Relaxed structures: MoN

In MoN, one N atom in 16 was replaced by H or F. All runs used one cell of 32 atoms, in which the atoms and the lattice relaxed.

MoN (P63/mmc), relaxed in optPBE-vdW (VASP):
{"group": "P6_3/mmc", "cell": {"a": 2.87, "c": 11.461}, "sites": [["Mo", "2a", 0, 0, 0], ["Mo", "2b", 0, 0, 0.25], ["N", "4f", "1/3", "2/3", 0.1295]]}

H substituting for N in MoN (P63/mmc), 1 in 16, relaxed in r2SCAN (VASP):
{"group": "P3m1", "cell": {"a": 5.701, "c": 11.365}, "sites": [["H", "1a", 0, 0, 0.1149], ["Mo", "1b", "1/3", "2/3", 0.0019], ["Mo", "1b", "1/3", "2/3", 0.2505], ["Mo", "1b", "1/3", "2/3", 0.5012], ["Mo", "1b", "1/3", "2/3", 0.7516], ["Mo", "3d", 0.3293, 0.1647, 0.0011], ["Mo", "3d", 0.332, 0.166, 0.2486], ["Mo", "3d", 0.3332, 0.1666, 0.7506], ["Mo", "3d", 0.3353, 0.1677, 0.5001], ["N", "1a", 0, 0, 0.3671], ["N", "1c", "2/3", "1/3", 0.6301], ["N", "1c", "2/3", "1/3", 0.8723], ["N", "3d", 0.0023, 0.5011, 0.3713], ["N", "3d", 0.1661, 0.3321, 0.8719], ["N", "3d", 0.1667, 0.3333, 0.6304], ["N", "3d", 0.5013, 0.0026, 0.1296]]}

H substituting for N in MoN (P63/mmc), 1 in 16, relaxed in PBEsol (VASP):
{"group": "P3m1", "cell": {"a": 5.667, "c": 11.271}, "sites": [["H", "1a", 0, 0, 0.1164], ["Mo", "1b", "1/3", "2/3", 0.002], ["Mo", "1b", "1/3", "2/3", 0.2507], ["Mo", "1b", "1/3", "2/3", 0.5013], ["Mo", "1b", "1/3", "2/3", 0.7515], ["Mo", "3d", 0.3325, 0.1662, 0.2489], ["Mo", "3d", 0.3329, 0.1664, 0.0003], ["Mo", "3d", 0.333, 0.1665, 0.7504], ["Mo", "3d", 0.3336, 0.1668, 0.5001], ["N", "1a", 0, 0, 0.3675], ["N", "1c", "2/3", "1/3", 0.6287], ["N", "1c", "2/3", "1/3", 0.8724], ["N", "3d", 0.0017, 0.5009, 0.3721], ["N", "3d", 0.166, 0.3321, 0.8729], ["N", "3d", 0.1666, 0.3333, 0.6294], ["N", "3d", 0.5012, 0.0024, 0.1291]]}

H substituting for N in MoN (P63/mmc), 1 in 16, relaxed in optPBE-vdW (VASP):
{"group": "P3m1", "cell": {"a": 5.74, "c": 11.426}, "sites": [["H", "1a", 0, 0, 0.1113], ["Mo", "1b", "1/3", "2/3", 0.0022], ["Mo", "1b", "1/3", "2/3", 0.2508], ["Mo", "1b", "1/3", "2/3", 0.5015], ["Mo", "1b", "1/3", "2/3", 0.7517], ["Mo", "3d", 0.3311, 0.1655, 0.0008], ["Mo", "3d", 0.3325, 0.1662, 0.2489], ["Mo", "3d", 0.3326, 0.1663, 0.5002], ["Mo", "3d", 0.3332, 0.1666, 0.7505], ["N", "1a", 0, 0, 0.367], ["N", "1c", "2/3", "1/3", 0.6289], ["N", "1c", "2/3", "1/3", 0.8722], ["N", "3d", 0.0021, 0.501, 0.3721], ["N", "3d", 0.1661, 0.3321, 0.8726], ["N", "3d", 0.1667, 0.3333, 0.6301], ["N", "3d", 0.5012, 0.0025, 0.1295]]}

F substituting for N in MoN (P63/mmc), 1 in 16, relaxed in r2SCAN (VASP):
{"group": "P3m1", "cell": {"a": 5.74, "c": 11.476}, "sites": [["F", "1a", 0, 0, 0.0754], ["Mo", "1b", "1/3", "2/3", 0.0011], ["Mo", "1b", "1/3", "2/3", 0.2503], ["Mo", "1b", "1/3", "2/3", 0.5025], ["Mo", "1b", "1/3", "2/3", 0.7512], ["Mo", "3d", 0.3305, 0.1653, 0.749], ["Mo", "3d", 0.3342, 0.1671, 0.5019], ["Mo", "3d", 0.3387, 0.1693, 0.2588], ["Mo", "3d", 0.3701, 0.1851, 0.9952], ["N", "1a", 0, 0, 0.3718], ["N", "1c", "2/3", "1/3", 0.6301], ["N", "1c", "2/3", "1/3", 0.8662], ["N", "3d", 0.005, 0.5025, 0.3762], ["N", "3d", 0.1664, 0.3327, 0.6308], ["N", "3d", 0.167, 0.334, 0.8724], ["N", "3d", 0.5018, 0.0037, 0.1328]]}

F substituting for N in MoN (P63/mmc), 1 in 16, relaxed in PBEsol (VASP):
{"group": "P3m1", "cell": {"a": 5.702, "c": 11.382}, "sites": [["F", "1a", 0, 0, 0.0809], ["Mo", "1b", "1/3", "2/3", 0.0007], ["Mo", "1b", "1/3", "2/3", 0.2502], ["Mo", "1b", "1/3", "2/3", 0.5026], ["Mo", "1b", "1/3", "2/3", 0.751], ["Mo", "3d", 0.331, 0.1655, 0.749], ["Mo", "3d", 0.3324, 0.1662, 0.5018], ["Mo", "3d", 0.3408, 0.1704, 0.2585], ["Mo", "3d", 0.3664, 0.1832, 0.9949], ["N", "1a", 0, 0, 0.3709], ["N", "1c", "2/3", "1/3", 0.6284], ["N", "1c", "2/3", "1/3", 0.8665], ["N", "3d", 0.0046, 0.5023, 0.3771], ["N", "3d", 0.1664, 0.3327, 0.6301], ["N", "3d", 0.1667, 0.3335, 0.8732], ["N", "3d", 0.5016, 0.0032, 0.1317]]}

F substituting for N in MoN (P63/mmc), 1 in 16, relaxed in optPBE-vdW (VASP):
{"group": "P3m1", "cell": {"a": 5.78, "c": 11.537}, "sites": [["F", "1a", 0, 0, 0.0781], ["Mo", "1b", "1/3", "2/3", 0.0007], ["Mo", "1b", "1/3", "2/3", 0.2502], ["Mo", "1b", "1/3", "2/3", 0.5025], ["Mo", "1b", "1/3", "2/3", 0.7512], ["Mo", "3d", 0.3307, 0.1654, 0.7489], ["Mo", "3d", 0.3322, 0.1661, 0.5018], ["Mo", "3d", 0.3404, 0.1702, 0.2587], ["Mo", "3d", 0.369, 0.1845, 0.995], ["N", "1a", 0, 0, 0.3709], ["N", "1c", "2/3", "1/3", 0.6287], ["N", "1c", "2/3", "1/3", 0.8661], ["N", "3d", 0.005, 0.5025, 0.3771], ["N", "3d", 0.1664, 0.3328, 0.6305], ["N", "3d", 0.1669, 0.3338, 0.873], ["N", "3d", 0.5018, 0.0035, 0.1322]]}
